Relaxed structures: SrPtH4

One point defect at a time was put into SrPtH4: H vacancy; Pt vacancy; Cu interstitial. The perfect cell has 36 atoms. Its lattice was held, and the atoms relaxed.

A neutral H vacancy in SrPtH4 (Immm), 36-atom cell, spin-polarized, relaxed in r2SCAN (VASP):
35
Lattice="4.2401 0 7.0744 4.2401 0 -7.0744 -2.1201 7.4003 -3.5372" pbc="T T T"
H 2.116 6.172 -8.23
Pt 2.12 7.378 -7.119
H 2.155 3.656 -5.926
H 2.111 6.262 -5.935
H 4.242 3.728 -4.66
H 0.032 6.102 -4.693
H 4.207 6.096 -4.703
Sr 2.112 2.469 -3.513
Sr 6.37 2.483 -3.514
Pt 0.023 4.932 -3.548
Pt 4.217 4.932 -3.547
H 4.245 1.254 -2.537
H 0.013 3.764 -2.394
H 4.23 3.773 -2.391
H 0.038 6.119 -2.421
H 4.202 6.128 -2.426
H 2.124 6.229 -1.153
H 2.098 1.265 -1.091
H 6.384 1.263 -1.094
H 2.179 3.615 -1.109
H 6.304 3.614 -1.119
Sr 4.242 0.048 -0.006
Pt 2.08 2.454 0.042
Pt 6.401 2.456 0.035
Sr -0.004 4.947 -0.007
Sr 4.244 4.935 -0.008
H 2.126 6.22 1.117
H 1.958 1.295 1.204
H 6.519 1.3 1.2
H 2.084 3.651 1.157
H 4.237 1.19 2.388
H 4.239 3.744 2.395
Pt 4.241 0.005 3.523
Sr 2.118 7.345 3.512
H 4.238 1.18 4.668

A neutral H vacancy in SrPtH4 (Immm), 36-atom cell, spin-polarized, relaxed in PBEsol (VASP):
35
Lattice="4.1811 0 6.9847 4.1811 0 -6.9847 -2.0906 7.2968 -3.4924" pbc="T T T"
H 2.085 6.048 -8.133
Pt 2.093 7.268 -7.028
H 2.126 3.631 -5.835
H 2.077 6.151 -5.842
H 0.043 6.047 -4.657
H 4.135 6.043 -4.659
H 4.18 3.662 -4.626
Sr 2.083 2.432 -3.471
Sr 6.284 2.458 -3.469
Pt 0.034 4.866 -3.511
Pt 4.148 4.867 -3.505
H 4.19 1.257 -2.493
H 0.022 3.691 -2.355
H 4.164 3.695 -2.352
H 0.046 6.06 -2.38
H 4.135 6.066 -2.377
H 2.096 6.123 -1.157
H 2.058 1.223 -1.091
H 6.305 1.225 -1.099
H 2.141 3.583 -1.109
H 6.226 3.591 -1.119
Sr 4.184 0.066 0.004
Pt 2.042 2.417 0.047
Pt 6.32 2.422 0.035
Sr 0 4.878 -0.012
Sr 4.182 4.858 -0.011
H 2.098 6.105 1.115
H 1.919 1.249 1.213
H 6.436 1.256 1.202
H 2.054 3.623 1.162
H 4.175 1.205 2.35
H 4.185 3.669 2.342
Pt 4.182 0.007 3.48
Sr 2.087 7.231 3.462
H 4.177 1.186 4.63

A neutral Pt vacancy in SrPtH4 (Immm), 36-atom cell, relaxed in r2SCAN (VASP):
{"group": "C2/m", "cell": {"a": 8.248, "b": 14.801, "c": 8.248, "beta": 118.13}, "sites": [["H", "8j", 0.0267, 0.4231, 0.972], ["H", "8j", 0.0687, 0.4175, 0.4026], ["H", "8j", 0.0782, 0.0817, 0.4217], ["H", "8j", 0.0794, 0.2601, 0.417], ["H", "8j", 0.0809, 0.2478, 0.9221], ["H", "8j", 0.0946, 0.0879, 0.9297], ["Pt", "2c", 0, 0, 0.5], ["Pt", "4g", 0, 0.167, 0], ["Pt", "4h", 0, 0.3395, 0.5], ["Sr", "4i", 0.2316, 0, 0.2647], ["Sr", "8j", 0.2363, 0.178, 0.739]]}

A neutral Pt vacancy in SrPtH4 (Immm), 36-atom cell, relaxed in PBEsol (VASP):
{"group": "C2/m", "cell": {"a": 8.141, "b": 14.594, "c": 8.141, "beta": 118.19}, "sites": [["H", "8j", 0.0277, 0.0764, 0.4706], ["H", "8j", 0.0717, 0.0812, 0.9033], ["H", "8j", 0.0804, 0.4168, 0.9213], ["H", "8j", 0.0807, 0.2506, 0.4196], ["H", "8j", 0.0813, 0.242, 0.9166], ["H", "8j", 0.093, 0.4137, 0.4259], ["Pt", "2b", 0, 0.5, 0], ["Pt", "4g", 0, 0.1609, 0], ["Pt", "4h", 0, 0.333, 0.5], ["Sr", "4i", 0.2335, 0.5, 0.7633], ["Sr", "8j", 0.2374, 0.3233, 0.2398]]}

A neutral Cu interstitial in SrPtH4 (Immm), 36-atom cell, spin-polarized, relaxed in r2SCAN (VASP):
37
Lattice="4.2401 0 7.0744 4.2401 0 -7.0744 -2.1201 7.4003 -3.5372" pbc="T T T"
H 1.959 6.164 -8.172
Sr 4.128 5.008 -7.067
Pt 2.054 7.396 -7.087
H 1.794 3.599 -5.983
H 2.015 6.255 -5.916
H 4.141 3.842 -4.756
H 4.191 1.139 -4.728
H -0.053 6.095 -4.693
H 4.137 6.197 -4.67
Sr 2.153 2.482 -3.715
Pt -0.055 4.896 -3.597
Pt 4.127 4.973 -3.571
Sr 6.311 7.211 -3.416
H 4.294 1.198 -2.45
H 4.159 3.76 -2.476
H -0.033 3.681 -2.443
H -0.011 6.047 -2.425
H 4.084 6.107 -2.386
Cu -0.171 2.176 -1.649
H 6.65 1.41 -1.299
H 2.339 1.361 -1.24
H 2.108 3.675 -1.232
H 1.715 6.394 -1.191
H 6.265 3.745 -1.144
Pt 2.039 2.489 -0.12
Pt 6.344 2.514 -0.081
Sr 4.192 0.064 -0.028
Sr 4.12 4.932 -0.046
H 2.005 1.269 0.99
H 6.35 1.261 0.995
H 1.85 3.677 1.008
H 2.057 6.183 1.062
H 4.131 3.756 2.307
H 4.193 1.26 2.444
Sr 1.961 2.511 3.25
Pt 4.196 0.032 3.533
H 4.863 0.912 4.785

A neutral Cu interstitial in SrPtH4 (Immm), 36-atom cell, spin-polarized, relaxed in PBEsol (VASP):
37
Lattice="4.1811 0 6.9847 4.1811 0 -6.9847 -2.0906 7.2968 -3.4924" pbc="T T T"
H 1.935 6.048 -8.075
Sr 4.059 4.93 -6.981
Pt 2.018 7.293 -6.993
H 1.757 3.58 -5.906
H 1.973 6.144 -5.82
H 4.131 1.144 -4.685
H 4.081 3.768 -4.712
H -0.045 6.037 -4.664
H 4.082 6.13 -4.632
Sr 2.124 2.453 -3.677
Pt -0.038 4.836 -3.56
Pt 4.067 4.906 -3.524
Sr 6.228 7.103 -3.366
H 4.213 1.21 -2.4
H -0.001 3.641 -2.384
H 4.096 3.687 -2.421
H 0.02 5.998 -2.391
H 4.029 6.053 -2.342
Cu -0.165 2.112 -1.661
H 6.556 1.342 -1.291
H 2.292 1.313 -1.231
H 2.063 3.641 -1.234
H 6.176 3.703 -1.163
H 1.643 6.31 -1.193
Pt 2.008 2.455 -0.109
Pt 6.253 2.474 -0.084
Sr 4.14 0.063 -0.025
Sr 4.051 4.876 -0.049
H 1.987 1.232 1.006
H 6.262 1.226 1.005
H 1.838 3.661 1.013
H 2.001 6.075 1.066
H 4.079 3.68 2.258
H 4.131 1.272 2.403
Sr 1.93 2.483 3.221
Pt 4.124 0.04 3.496
H 4.882 0.853 4.749
